Relaxed structures: Mg2Ga3AlO8

In Mg2Ga3AlO8, one Ga atom in 6 (6-fold site) was replaced by Si or Ge. All runs used one cell of 28 atoms, in which the atoms and the lattice relaxed.

Si substituting for Ga (6-fold site) in Mg2Ga3AlO8 (Imm2), 1 in 6, relaxed in LDA (VASP):
28
Lattice="-5.781 0 0 0 -5.8074 -0.019 0 0.0264 8.0968" pbc="T T T"
O -4.256 -5.802 -0.015
O -1.525 -5.802 -0.015
O -4.304 -2.916 0.015
O -1.477 -2.916 0.015
Ga -2.89 -1.451 -0.004
Al 0 -2.908 1.09
O -2.89 -4.434 1.921
O -2.89 -1.394 1.975
Mg -4.34 -0.002 2.022
Mg -1.441 -0.002 2.022
O 0 -1.426 2.101
O 0 -4.353 2.23
Ga -2.89 -2.938 2.996
Si 0 -4.337 4.038
O -4.526 -3.021 4.045
O -1.255 -3.021 4.045
Ga 0 -1.447 4.039
O -4.476 -5.661 4.054
O -1.305 -5.661 4.054
Al -2.89 -5.734 5.074
O 0 -4.297 5.819
O 0 -1.496 5.956
O -2.89 -4.29 6.114
Mg -4.331 -2.875 6.07
Mg -1.45 -2.875 6.07
O -2.89 -1.432 6.061
Ga 0 -5.781 6.982
Ga -2.89 -4.331 8.08

Ge substituting for Ga (6-fold site) in Mg2Ga3AlO8 (Imm2), 1 in 6, relaxed in LDA (VASP):
28
Lattice="-5.7858 0 0 0 -5.8414 0.0194 0 -0.0271 8.1679" pbc="T T T"
O -4.25 -5.84 0.03
O -1.536 -5.84 0.03
O -4.288 -2.92 0.027
O -1.498 -2.92 0.027
Al 0 -2.918 1.073
O -2.893 -1.396 1.934
O -2.893 -4.437 1.966
Mg -4.341 -0.01 2.036
Mg -1.445 -0.01 2.036
O 0 -4.406 2.089
O 0 -1.457 2.12
Ga -2.893 -2.902 2.988
Ge 0 -4.387 4.097
O -4.424 -2.934 4.106
O -1.362 -2.934 4.106
Ga 0 -1.467 4.087
O -4.373 -0.039 4.101
O -1.413 -0.039 4.101
Al -2.893 -0.041 5.187
O 0 -1.534 6.036
O 0 -4.339 6.064
O -2.893 -4.393 6.207
Mg -4.328 -2.934 6.153
Mg -1.458 -2.934 6.153
O -2.893 -1.506 6.212
Ga 0 -0.023 7.1
Ga -2.893 -4.405 8.181
Ga -2.893 -1.486 8.167
